Relaxed structures: La6NbO12

Films of La6NbO12 were cut with (11-20) or (10-11) faces. Each has the bulk's composition, and bare surfaces. Indices refer to the conventional cell of the ordered crystal (R-3). The in-plane lattice was held at the bulk's, and all atoms relaxed.

La6NbO12 (R-3), relaxed in PBEsol:
{"group": "R-3", "cell": {"a": 10.238, "c": 9.844}, "sites": [["La", "18f", 0.0522, 0.2602, 0.6526], ["Nb", "3a", 0, 0, 0], ["O", "18f", 0.0395, 0.2279, 0.405], ["O", "18f", 0.041, 0.1852, 0.8936]]}

La6NbO12 (R-3), relaxed in r2SCAN+D3(BJ)-ATM:
{"group": "R-3", "cell": {"a": 10.309, "c": 9.898}, "sites": [["La", "18f", 0.052, 0.2597, 0.6528], ["Nb", "3a", 0, 0, 0], ["O", "18f", 0.039, 0.2274, 0.4044], ["O", "18f", 0.0411, 0.1839, 0.8935]]}

The (11-20) surface of La6NbO12 (R-3), 10.2 Å film, relaxed in r2SCAN:
38
Lattice="6.8202 -0.0041 0 -2.0053 8.6774 0 0 0 22.9119" pbc="T T F"
O 3.397 1.13 6.651
La 0.434 7.674 6.669
O 2.452 7.276 7.366
La 5.517 0.756 7.546
O 0.984 0.337 7.725
O -0.385 3.035 7.785
La 2.041 2.582 8.031
O -0.269 6.108 8.277
O 4.031 4.169 8.403
Nb -1.011 4.427 9.044
O 1.152 4.287 9.552
La 2.628 6.204 9.552
O 3.654 8.602 9.643
O 2.401 1.614 10.066
O 4.913 5.865 10.292
La -0.917 8.094 10.33
O 5.693 3.36 10.695
O 1.288 7.654 10.977
La 4.515 1.143 11.294
La 1.303 3.192 11.618
O 2.524 5.358 11.935
O 0.125 0.974 12.217
La 4.729 4.918 12.582
O -1.101 7.147 12.62
O 3.416 2.72 12.846
O 0.158 4.41 13.269
O 4.665 0.047 13.36
La 1.184 6.808 13.36
Nb 4.823 8.585 13.867
O 1.787 0.166 14.509
O 4.081 6.904 14.634
La 3.777 1.752 14.881
O 6.202 1.3 15.127
O 4.834 3.998 15.187
La 0.3 3.579 15.365
O 1.361 5.736 15.546
La 3.378 5.338 16.243
O 2.421 3.205 16.26

The (11-20) surface of La6NbO12 (R-3), 10.2 Å film, relaxed in PBEsol:
38
Lattice="6.7605 -0.0002 0 -1.9829 8.6065 0 0 0 22.9119" pbc="T T F"
O 3.361 1.123 6.694
La 0.437 7.622 6.717
O 2.45 7.232 7.397
La 5.47 0.76 7.58
O 0.98 0.345 7.787
O -0.379 3.02 7.806
La 2.021 2.566 8.061
O 3.997 4.143 8.431
O -0.224 6.108 8.358
Nb -0.986 4.41 9.09
O 1.143 4.242 9.568
La 2.595 6.164 9.576
O 3.623 8.525 9.655
O 2.381 1.604 10.084
O 4.855 5.826 10.314
La -0.896 8.027 10.319
O 5.651 3.343 10.726
O 1.293 7.61 10.996
La 4.475 1.142 11.29
La 1.294 3.161 11.622
O 2.493 5.3 11.916
O 0.118 0.96 12.186
La 4.682 4.883 12.593
O -1.069 7.084 12.598
O 3.388 2.699 12.828
O 4.626 0.061 13.344
O 0.163 4.385 13.257
La 1.192 6.745 13.336
Nb 4.772 8.499 13.822
O 1.772 0.16 14.481
O 4.01 6.802 14.554
La 3.748 1.737 14.851
O 6.149 1.283 15.106
O 4.789 3.958 15.125
La 0.299 3.543 15.331
O 1.336 5.678 15.515
O 2.408 3.18 16.218
La 3.349 5.287 16.195

The (11-20) surface of La6NbO12 (R-3), 10.2 Å film, relaxed in r2SCAN+D3(BJ)-ATM:
38
Lattice="6.805 -0.0041 0 -2.0008 8.658 0 0 0 22.9119" pbc="T T F"
O 3.386 1.133 6.648
La 0.431 7.66 6.672
O 2.449 7.264 7.368
La 5.501 0.766 7.556
O 0.981 0.341 7.736
O -0.384 3.042 7.781
La 2.037 2.585 8.031
O -0.26 6.115 8.303
O 4.02 4.164 8.408
Nb -1.006 4.425 9.057
O 1.143 4.279 9.555
La 2.618 6.195 9.556
O 3.645 8.582 9.646
O 2.402 1.612 10.063
O 4.9 5.851 10.299
La -0.91 8.076 10.32
O 5.678 3.349 10.697
O 1.288 7.641 10.982
La 4.504 1.144 11.294
La 1.3 3.181 11.617
O 2.515 5.342 11.929
O 0.127 0.976 12.215
La 4.714 4.907 12.592
O -1.096 7.132 12.613
O 3.403 2.713 12.849
O 0.159 4.4 13.266
O 4.662 0.046 13.357
La 1.185 6.788 13.356
Nb 4.81 8.557 13.855
O 1.785 0.161 14.504
O 4.063 6.867 14.609
La 3.768 1.74 14.881
O 6.189 1.283 15.131
O 4.824 3.984 15.176
La 0.304 3.559 15.356
O 1.355 5.719 15.544
La 3.373 5.322 16.239
O 2.419 3.192 16.264

The (10-11) surface of La6NbO12 (R-3), 13.2 Å film, relaxed in r2SCAN:
38
Lattice="6.8202 -0.0026 0 -1.0027 6.7461 0 0 0 25.4445" pbc="T T F"
O 4.512 1.438 6.514
O 5.749 4.558 6.724
La 4.739 6.538 6.929
O 1.126 0.495 7.567
La 0.981 5.031 7.738
O 3.246 5.014 8.026
La 4.643 2.975 8.345
O 0.375 3.059 8.951
O 5.859 0.675 9.204
Nb 1.014 1.222 9.434
O 2.918 1.686 9.601
O 0.658 6.005 9.874
La 3.188 6.027 10.367
O 4.584 4.067 10.453
O 0.8 1.74 11.337
La -0.072 4.159 11.42
La 3.301 2.551 11.976
O 2.195 4.593 12.099
O 4.418 0.453 12.333
O 5.401 3.02 13.111
O -0.199 5.629 13.346
La 6.518 0.922 13.468
La 2.068 6.064 14.025
O 2.198 1.736 14.108
O 4.232 6.153 14.992
La 5.629 4.193 15.077
O 1.338 4.217 15.57
O 0.08 1.79 15.843
Nb 1.985 2.254 16.011
O 3.96 2.798 16.24
O 2.623 0.417 16.494
La 5.176 0.498 17.099
O 5.571 5.206 17.418
La 1.015 5.191 17.706
O 1.873 2.981 17.878
La 4.077 3.682 18.515
O 3.068 5.662 18.721
O 5.307 2.036 18.931

The (10-11) surface of La6NbO12 (R-3), 13.2 Å film, relaxed in PBEsol:
38
Lattice="6.7605 -0.0001 0 -0.9914 6.6874 0 0 0 25.4445" pbc="T T F"
O 4.512 1.469 6.553
O 5.704 4.524 6.772
La 4.698 6.487 6.974
O 1.125 0.488 7.597
La 0.974 4.986 7.776
O 3.228 4.979 8.067
La 4.616 2.957 8.382
O 0.362 3.046 8.984
O 5.801 0.673 9.224
Nb 1.007 1.207 9.457
O 2.91 1.672 9.633
O 0.657 5.949 9.898
La 3.157 5.98 10.384
O 4.537 4.037 10.479
O 0.797 1.739 11.358
La -0.069 4.116 11.429
La 3.269 2.531 11.977
O 2.175 4.567 12.101
O 4.381 0.455 12.344
O 5.354 2.992 13.1
O -0.193 5.568 13.344
La 6.465 0.916 13.467
La 2.051 6.019 14.015
O 2.176 1.709 14.087
O 4.206 6.097 14.965
La 5.586 4.154 15.06
O 1.325 4.186 15.547
O 0.064 1.775 15.811
Nb 1.967 2.24 15.987
O 3.933 2.774 16.22
O 2.612 0.401 16.461
La 5.118 0.49 17.063
O 5.515 5.156 17.377
La 1.008 5.148 17.669
O 1.849 2.959 17.848
La 4.045 3.648 18.471
O 3.039 5.611 18.672
O 5.222 1.978 18.892

The (10-11) surface of La6NbO12 (R-3), 13.2 Å film, relaxed in r2SCAN+D3(BJ)-ATM:
38
Lattice="6.805 -0.0026 0 -1.0004 6.731 0 0 0 25.4445" pbc="T T F"
O 4.478 1.418 6.525
O 5.737 4.541 6.724
La 4.728 6.519 6.934
O 1.124 0.495 7.57
La 0.981 5.019 7.742
O 3.242 4.996 8.032
La 4.634 2.963 8.353
O 0.375 3.054 8.957
O 5.843 0.674 9.208
Nb 1.011 1.216 9.441
O 2.916 1.678 9.609
O 0.652 5.991 9.878
La 3.179 6.013 10.371
O 4.572 4.056 10.456
O 0.798 1.736 11.341
La -0.073 4.149 11.422
La 3.292 2.545 11.977
O 2.189 4.585 12.1
O 4.412 0.451 12.334
O 5.385 3.015 13.111
O -0.198 5.615 13.345
La 6.505 0.921 13.467
La 2.065 6.05 14.023
O 2.194 1.732 14.104
O 4.225 6.14 14.989
La 5.618 4.184 15.073
O 1.34 4.208 15.566
O 0.076 1.791 15.836
Nb 1.981 2.252 16.004
O 3.954 2.791 16.236
O 2.618 0.414 16.487
La 5.163 0.503 17.091
O 5.555 5.201 17.413
La 1.01 5.181 17.703
O 1.868 2.973 17.874
La 4.069 3.677 18.511
O 3.06 5.656 18.721
O 5.319 2.048 18.919
